Computed properties of Al5P2As2Sb (I-4m2)

This crystal was built from In5P2As2Sb (I-4m2; itself made from InAs by substitution) by replacing In by Al.

Structure relaxed by PBEsol in the program VASP. Also run on that structure: the hybrid HSE06+D3(BJ) (VASP) and r2SCAN+rVV10 (VASP). Relaxed separately: the machine-learned potential PET-OMAD-S.

Computing times, on virtual CPUs of a shared server
Method | k-points | One run
PBEsol (VASP) | 6×6×6 | 1.8 min on 1 CPU
r2SCAN+rVV10 (VASP) | 6×6×6 | 5.7 min on 1 CPU
HSE06+D3(BJ) (VASP) | 4×4×4 | 6.5 min on 8 CPUs
PET-OMAD-S | n/a | under 1 s on 1 CPU
One run is the wall time to compute the 10-atom cell from scratch, at fixed geometry with those k-points, plus any analysis of its bands, orbitals and charges, which differs between methods.

The formation energy's elemental references include orthorhombic P.

The crystal is tetragonal, I-4m2 (No. 119), with a = 4.027 Å, c = 28.418 Å. Its sites are P 4e (0, 0, 0.3956); As 4e (0, 0, 0.2002); Al 4f (0, 1/2, 0.0581), 4f (1/2, 0, 0.1505), 2c (0, 1/2, 1/4); Sb 2a (0, 0, 0).

At 0 K, PBEsol finds no imaginary vibration at the zone centre.

Property | Method and value
Band gap (eV) | PBEsol gives 0.85, HSE06+D3(BJ) gives 1.61, r2SCAN+rVV10 gives 1.19
Formation energy (eV/atom) | PBEsol gives −0.389, PET-OMAD-S gives −0.395
Volume per atom (Å³) | PBEsol gives 23.04, PET-OMAD-S gives 22.96
Bulk modulus (GPa) | PBEsol gives 73, PET-OMAD-S gives 70
Shear modulus (GPa) | PBEsol gives 39, PET-OMAD-S gives 35
Highest TO phonon at Γ (cm⁻¹) | PBEsol gives 427, PET-OMAD-S gives 418

In PBEsol the gap is indirect; the valence edge is mainly Sb p and Al p.